Relaxed structures: CaPd2P2

In CaPd2P2, every Pd atom was replaced by Fe, Cu or Pt. Each began in the structure of CaPd2P2, and the atoms and the lattice relaxed within its symmetry.

CaPd2P2 (I4/mmm), relaxed in r2SCAN (our DFT code):
{"group": "I4/mmm", "cell": {"a": 4.144, "c": 9.704}, "sites": [["Ca", "2a", 0, 0, 0], ["P", "4e", 0, 0, 0.3883], ["Pd", "4d", 0, 0.5, 0.25]]}

CaPd2P2 (I4/mmm), relaxed in optB88-vdW (CP2K):
{"group": "I4/mmm", "cell": {"a": 4.211, "c": 9.718}, "sites": [["Ca", "2a", 0, 0, 0], ["P", "4e", 0, 0, 0.3877], ["Pd", "4d", 0, 0.5, 0.25]]}

CaFe2P2 (I4/mmm), relaxed in r2SCAN (our DFT code):
{"group": "I4/mmm", "cell": {"a": 3.797, "c": 9.95}, "sites": [["Ca", "2a", 0, 0, 0], ["Fe", "4d", 0, 0.5, 0.25], ["P", "4e", 0, 0, 0.357]]}

CaPt2P2 (I4/mmm), unstable to distortion according to a learned potential, relaxed in PBEsol (our DFT code):
{"group": "I4/mmm", "cell": {"a": 4.214, "c": 9.367}, "sites": [["Ca", "2a", 0, 0, 0], ["P", "4e", 0, 0, 0.382], ["Pt", "4d", 0, 0.5, 0.25]]}

CaPt2P2 (I4/mmm), unstable to distortion according to a learned potential, relaxed in LDA (GPAW):
{"group": "I4/mmm", "cell": {"a": 4.182, "c": 9.319}, "sites": [["Ca", "2a", 0, 0, 0], ["P", "4e", 0, 0, 0.3825], ["Pt", "4d", 0, 0.5, 0.25]]}

CaPt2P2 (I4/mmm), unstable to distortion according to a learned potential, relaxed in optB88-vdW (CP2K):
{"group": "I4/mmm", "cell": {"a": 4.324, "c": 9.406}, "sites": [["Ca", "2a", 0, 0, 0], ["P", "4e", 0, 0, 0.3806], ["Pt", "4d", 0, 0.5, 0.25]]}

CaCu2P2 (I4/mmm), held on the lattice of CaPd2P2, relaxed in r2SCAN (our DFT code):
{"group": "I4/mmm", "cell": {"a": 4.144, "c": 9.704}, "sites": [["Ca", "2a", 0, 0, 0], ["Cu", "4d", 0, 0.5, 0.25], ["P", "4e", 0, 0, 0.3795]]}

CaCu2P2 (I4/mmm), held on the lattice of CaPd2P2, relaxed in PBEsol (our DFT code):
{"group": "I4/mmm", "cell": {"a": 4.114, "c": 9.613}, "sites": [["Ca", "2a", 0, 0, 0], ["Cu", "4d", 0, 0.5, 0.25], ["P", "4e", 0, 0, 0.3786]]}
